Relaxed structures: Ti2NBr

In strained Ti2NBr, one N atom in 9 was replaced by C, O or F. All runs used one cell of 36 atoms, in which the atoms and the lattice normal to the strained plane relaxed.

Ti2NBr (P-6m2), under -1% of biaxial strain in the (0001) plane (on the ordered crystal's own axes), relaxed in PBEsol:
{"group": "P-6m2", "cell": {"a": 3.035, "c": 6.491}, "sites": [["Br", "1a", 0, 0, 0], ["N", "1b", 0, 0, 0.5], ["Ti", "2i", "2/3", "1/3", 0.3038]]}

C substituting for N in Ti2NBr (P-6m2), under -1% of biaxial strain in the (0001) plane (on the ordered crystal's own axes), 1 in 9, relaxed in PBEsol:
{"group": "R3m", "cell": {"a": 9.104, "c": 19.497}, "sites": [["Br", "3a", 0, 0, 0.1667], ["Br", "3a", 0, 0, 0.5], ["Br", "3a", 0, 0, 0.8333], ["Br", "18c", 0.0001, 0.3335, 0.1667], ["C", "3a", 0, 0, 0], ["N", "3a", 0, 0, 0.3332], ["N", "3a", 0, 0, 0.6668], ["N", "18c", 0.0005, 0.3346, 0], ["Ti", "9b", 0.11, 0.555, 0.732], ["Ti", "9b", 0.11, 0.555, 0.601], ["Ti", "9b", 0.111, 0.2219, 0.7323], ["Ti", "9b", 0.111, 0.2221, 0.6014], ["Ti", "9b", 0.1111, 0.2221, 0.2678], ["Ti", "9b", 0.1111, 0.5555, 0.0654]]}

O substituting for N in Ti2NBr (P-6m2), under -1% of biaxial strain in the (0001) plane (on the ordered crystal's own axes), 1 in 9, relaxed in PBEsol:
{"group": "R3m", "cell": {"a": 9.104, "c": 19.49}, "sites": [["Br", "3a", 0, 0, 0.1653], ["Br", "3a", 0, 0, 0.5004], ["Br", "3a", 0, 0, 0.8344], ["Br", "18c", 0.0001, 0.3334, 0.5], ["N", "3a", 0, 0, 0.3333], ["N", "3a", 0, 0, 0.6667], ["N", "18c", 0.0008, 0.334, 0.6667], ["O", "3a", 0, 0, 0.9998], ["Ti", "9b", 0.1056, 0.5528, 0.6009], ["Ti", "9b", 0.1059, 0.5529, 0.7328], ["Ti", "9b", 0.1107, 0.2214, 0.2678], ["Ti", "9b", 0.111, 0.2219, 0.3984], ["Ti", "9b", 0.111, 0.2221, 0.7318], ["Ti", "9b", 0.1111, 0.5555, 0.2681]]}

F substituting for N in Ti2NBr (P-6m2), under -1% of biaxial strain in the (0001) plane (on the ordered crystal's own axes), 1 in 9, relaxed in PBEsol:
{"group": "R3m", "cell": {"a": 9.104, "c": 19.594}, "sites": [["Br", "3a", 0, 0, 0.1602], ["Br", "3a", 0, 0, 0.5016], ["Br", "3a", 0, 0, 0.8372], ["Br", "18c", 0.0001, 0.3341, 0.1668], ["F", "3a", 0, 0, 0.9984], ["N", "3a", 0, 0, 0.3332], ["N", "3a", 0, 0, 0.6672], ["N", "18c", 0.0002, 0.3326, 0], ["Ti", "9b", 0.0914, 0.5457, 0.6], ["Ti", "9b", 0.0917, 0.5459, 0.7343], ["Ti", "9b", 0.1095, 0.2191, 0.2674], ["Ti", "9b", 0.1106, 0.2211, 0.398], ["Ti", "9b", 0.1109, 0.2217, 0.7318], ["Ti", "9b", 0.111, 0.5555, 0.269]]}
